Relaxed structures: SiSn

One point defect at a time was put into SiSn: Sn vacancy (site 1 of 6); Si interstitial; Sn interstitial. The perfect cell has 24 atoms. Its lattice was held, and the atoms relaxed.

SiSn (P1), relaxed in PBEsol (VASP):
24
Lattice="0 8.3972 0 2.4475 -4.1986 -6.9496 -11.0022 2.0993 0.004" pbc="T T T"
Sn -3.918 0.001 -6.582
Sn -3.918 4.2 -6.582
Sn 0.367 -2.096 -6.213
Sn 0.367 2.103 -6.213
Si -8.164 0.003 -5.445
Si -8.164 4.202 -5.445
Si -3.58 2.1 -5.037
Si -3.58 6.298 -5.037
Si -1.346 2.098 -4.254
Si -1.346 6.297 -4.254
Sn -7.545 2.102 -4.096
Sn -7.545 6.3 -4.096
Si -5.114 2.1 -3.155
Si -5.114 6.299 -3.155
Si -0.944 -0.003 -3.078
Si -0.944 4.196 -3.078
Sn -9.531 2.093 -2.172
Sn -9.531 6.292 -2.172
Si -4.914 0 -1.883
Si -4.914 4.199 -1.883
Sn -2.486 0.004 -1.01
Sn -2.486 4.203 -1.01
Sn -9.043 4.192 -0.483
Sn -9.043 8.391 -0.483

A neutral Sn vacancy (site 1 of 6) in SiSn (P1), 24-atom cell, relaxed in PBEsol (VASP):
23
Lattice="0 8.3972 0 2.4475 -4.1986 -6.9496 -11.0022 2.0993 0.004" pbc="T T T"
Sn -4.12 0.012 -6.609
Sn -4.292 4.177 -6.633
Sn 0.274 -2.094 -6.22
Sn 0.48 2.081 -6.175
Si -7.864 4.203 -5.96
Si -8.231 0.005 -5.499
Si -3.669 2.109 -5.05
Si -3.767 6.285 -5.085
Si -1.499 6.275 -4.288
Si -1.352 2.114 -4.243
Sn -7.77 2.196 -4.176
Sn -7.783 6.207 -4.182
Si -5.284 2.09 -3.218
Si -5.323 6.298 -3.225
Si -1.01 -0.045 -3.066
Si -0.935 4.242 -3.061
Si -5.16 -0.014 -1.911
Sn -9.592 1.607 -1.927
Si -5.076 4.2 -1.909
Sn -9.556 6.824 -1.916
Sn -2.682 -0.05 -1.053
Sn -2.622 4.237 -1.093
Sn -9.236 4.218 -0.687

A neutral Si interstitial in SiSn (P1), 24-atom cell, relaxed in PBEsol (VASP):
25
Lattice="0 8.3972 0 2.4475 -4.1986 -6.9496 -11.0022 2.0993 0.004" pbc="T T T"
Sn -3.694 -0.326 -6.766
Sn -3.865 4.008 -6.588
Sn 0.544 -1.948 -6.161
Sn 0.429 2.6 -5.775
Si -8.024 4.178 -5.485
Si -7.996 0.042 -5.41
Si -3.57 1.777 -5.209
Si -3.38 6.067 -4.971
Si -1.187 -1.802 -4.205
Sn -7.348 6.292 -4.156
Si -1.526 2.116 -4.135
Sn -7.513 2.128 -4
Si -2.424 4.143 -3.384
Si -5.021 1.921 -3.263
Si -4.955 6.237 -3.154
Si -0.878 0.179 -2.99
Sn -9.542 5.91 -2.443
Si -0.627 5.312 -2.317
Sn -9.5 1.933 -2.064
Si -4.569 4.063 -2.116
Si -4.874 -0.084 -1.889
Sn -2.476 0.162 -0.962
Sn -2.457 4.625 -0.551
Sn -8.978 8.036 -0.601
Sn -8.886 4.074 -0.454

A neutral Sn interstitial in SiSn (P1), 24-atom cell, relaxed in PBEsol (VASP):
25
Lattice="0 8.3972 0 2.4475 -4.1986 -6.9496 -11.0022 2.0993 0.004" pbc="T T T"
Sn -3.925 -0.183 -6.825
Sn -4.063 4.023 -6.732
Sn 0.152 1.792 -6.524
Sn 0.449 -2.447 -6.371
Si -8.095 -0.033 -5.672
Sn -6.636 5.96 -5.633
Si -8.603 4.23 -5.299
Si -3.688 1.893 -5.239
Si -3.511 6.135 -5.236
Si -1.469 1.9 -4.495
Si -1.301 6.177 -4.468
Sn -7.678 2.094 -4.206
Si -5.19 1.959 -3.368
Si -1.065 4.017 -3.405
Si -5.019 6.126 -3.354
Si -0.93 -0.152 -3.282
Sn -9.567 5.557 -3.207
Sn -7.586 7.574 -3.052
Si -5.023 -0.13 -2.08
Sn -9.627 1.567 -2.109
Si -4.874 4.006 -2.103
Sn -2.556 8.156 -1.27
Sn -2.44 3.806 -1.243
Sn -9.042 4.093 -0.855
Sn -9.383 7.475 -0.507
